Relaxed structures: NbVO5

Films of NbVO5 with (010) faces were cut to different thicknesses. Each has the bulk's composition, and bare surfaces. Indices refer to the conventional cell of the ordered crystal (Cm). The in-plane lattice was held at the bulk's, and all atoms relaxed.

The (010) surface of NbVO5 (Cm), 5.5 Å film, relaxed in PBEsol:
21
Lattice="3.9995 0 0 -0.1712 12.2766 0 0 0 16.6993" pbc="T T F"
O -0.073 5.989 5.863
O 1.994 7.904 6.07
O 1.891 4.394 6.361
Nb 0.272 7.753 6.533
O 3.912 2.698 6.552
V 3.468 4.412 6.613
O -0.114 9.628 6.914
O 0.024 0.084 8.35
Nb 0.152 1.948 8.35
O 1.953 2.072 8.35
O 3.674 4.638 8.35
O 0.359 7.271 8.35
O 1.911 10.612 8.35
V 3.512 10.584 8.35
O -0.114 9.628 9.785
O 3.912 2.698 10.147
V 3.468 4.412 10.086
Nb 0.272 7.753 10.166
O 1.891 4.394 10.338
O 1.994 7.904 10.629
O -0.073 5.989 10.837

The (010) surface of NbVO5 (Cm), 9.2 Å film, relaxed in PBEsol:
35
Lattice="3.9995 0 0 -0.1712 12.2766 0 0 0 20.3986" pbc="T T F"
O -0.072 6.012 5.973
O 1.906 8.025 6.024
O 3.941 2.654 6.381
O 1.944 4.409 6.504
Nb 0.152 7.852 6.487
V 3.537 4.37 6.646
O 3.82 9.803 6.96
Nb 0.187 1.969 8.209
O 1.968 1.96 8.243
O 3.978 0.059 8.261
O 0.182 7.547 8.272
O 3.853 4.114 8.363
V 3.506 10.626 8.442
O 1.905 10.554 8.57
O 3.931 2.394 10.199
O 1.875 4.298 10.199
V 3.464 4.325 10.199
O 3.888 5.967 10.199
Nb 0.345 7.848 10.199
O 2.119 7.939 10.199
O -0.07 9.883 10.199
O 1.905 10.554 11.829
O 3.853 4.114 12.036
V 3.506 10.626 11.957
O 3.978 0.059 12.138
O 0.182 7.547 12.127
Nb 0.187 1.969 12.19
O 1.968 1.96 12.155
O 3.82 9.803 13.438
V 3.537 4.37 13.752
O 1.944 4.409 13.895
Nb 0.152 7.852 13.911
O 3.941 2.654 14.018
O -0.072 6.012 14.426
O 1.906 8.025 14.375
